KNa3Ga6 (I4mm)

This crystal was derived from K2Ga3 (I4/mmm) by replacing 75% of the K by Na in an ordered pattern.

Structure relaxed by LDA in a DFT program. Relaxed separately: the machine-learned potential PET-MAD-S 1.6 and r2SCAN.

Computing times, on virtual CPUs of a shared Intel Xeon (Granite Rapids) server
Method | k-points | One run
LDA | 6×6×6 | 90 s on 1 CPU
r2SCAN | 6×6×6 | 60 s on 1 CPU
PET-MAD-S 1.6 | n/a | under 1 s on 1 CPU
One run is the wall time to compute the 10-atom cell from scratch, at fixed geometry with those k-points, plus any analysis of its bands, orbitals and charges, which differs between methods.

A machine-learned potential finds that this structure, once disturbed, distorts and gains at least 10 meV per atom. The density of states is a broadened average over interpolated bands, and can be 20% or more from the value at the Fermi level itself.

Formation energy (eV/atom): LDA gives −0.124, PET-MAD-S 1.6 gives −0.174
Volume per atom (Å³): LDA gives 22.87, PET-MAD-S 1.6 gives 24.19, r2SCAN gives 24.24
Bulk modulus (GPa): PET-MAD-S 1.6 gives 31
Density of states within 0.4 eV of E_F (states/eV per atom): LDA gives 0.15

It has no band gap in LDA, and the states at the Fermi level are mainly Ga p.

At 0 K, LDA finds it unstable, with imaginary vibration at the zone centre (down to 27i cm⁻¹).

data_KNa3Ga6
_symmetry_space_group_name_H-M 'I4mm'
_symmetry_Int_Tables_number 107
_cell_length_a 5.864
_cell_length_b 5.864
_cell_length_c 13.302
_cell_angle_alpha 90
_cell_angle_beta 90
_cell_angle_gamma 90
loop_
_atom_site_label
_atom_site_fract_x
_atom_site_fract_y
_atom_site_fract_z
K1 0 0 0.6055
Na1 0 0.5 0.2563
Na2 0 0 0.3779
Ga1 0 0.2972 0.0005
Ga2 0 0 0.8491
Ga3 0 0 0.1531